Monoclinic Rb2SrSn2S4 from first principles

Rb2SrSn2S4 was derived from Cs2SrSn2S4 (C2/m) by replacing Cs by Rb.

Method
VASP relaxed the cell in HSE06, with PBE PAW potentials (S, Rb_sv, Sr_sv, Sn_d), a 450 eV cutoff, Gaussian smearing of 0.02 eV, 25% exact exchange screened at 0.2 1/Å, and energies, forces and stresses corrected to twice the k-points along each axis by r2SCAN's change. That geometry also served for G0W0@HSE06 (VASP). A copy was also relaxed with r2SCAN (VASP).

Computing times, on virtual CPUs of a shared AMD EPYC server
Method | k-points | One run
HSE06 (VASP) | 4×2×4 | 6.3 min on 16 CPUs
r2SCAN (VASP) | 7×4×7 | 3.7 min on 4 CPUs
LAK (VASP) | 7×4×7 | 8.8 min on 2 CPUs
r2SCANh (VASP) | 4×2×4 | 5.1 min on 16 CPUs
G0W0@HSE06 (VASP) | 3×2×3 | 50 min on 16 CPUs
evGW0@PBEsol (VASP) | 3×2×3 | 27 min on 16 CPUs
One run is the wall time to compute the 9-atom cell from scratch, at fixed geometry with those k-points, plus any analysis of its bands, orbitals and charges, which differs between methods. Semilocal runs correct the energies, forces and stresses of HSE06 (VASP) for a coarse k-mesh, and a single run's time leaves them out.

The G0W0@HSE06 k-mesh misses a band edge, which was reached by a step of 0.19 eV along the r2SCAN bands. The formation energy's elemental references include the S8 molecule. The HSE06 k-mesh is coarse, which can put its gap about 0.05 eV off.

Structure
data_Rb2SrSn2S4
_symmetry_space_group_name_H-M 'C2/m'
_symmetry_Int_Tables_number 12
_cell_length_a 17.845
_cell_length_b 4.131
_cell_length_c 8.488
_cell_angle_alpha 90
_cell_angle_beta 116.94
_cell_angle_gamma 90
loop_
_atom_site_label
_atom_site_fract_x
_atom_site_fract_y
_atom_site_fract_z
S1 0.1814 0 0.2379
S2 0.4521 0 0.1988
Sr1 0 0 0
Sn1 0.6925 0 0.0533
Rb1 0.1168 0 0.5447

Stability
At 0 K, the machine-learned potential PET-OMAD-S finds no imaginary vibration in a supercell of 18 atoms.

Properties
Property | Method and value
Band gap (eV) | HSE06 gives 1.35, G0W0@HSE06 gives 1.97, r2SCAN gives 1.11
Formation energy (eV/atom) | HSE06 gives −1.136, r2SCAN gives −1.255
Volume per atom (Å³) | HSE06 gives 30.99, r2SCAN gives 30.57
Harmonic-mean electron mass (m_e) | r2SCAN gives 0.422

In HSE06 the gap is indirect. The self-consistent evGW0@PBEsol in the program VASP gives a band gap of 1.83 eV. Local-orbital LDA in the program SIESTA disagrees on the volume per atom, giving 27.82 Å³.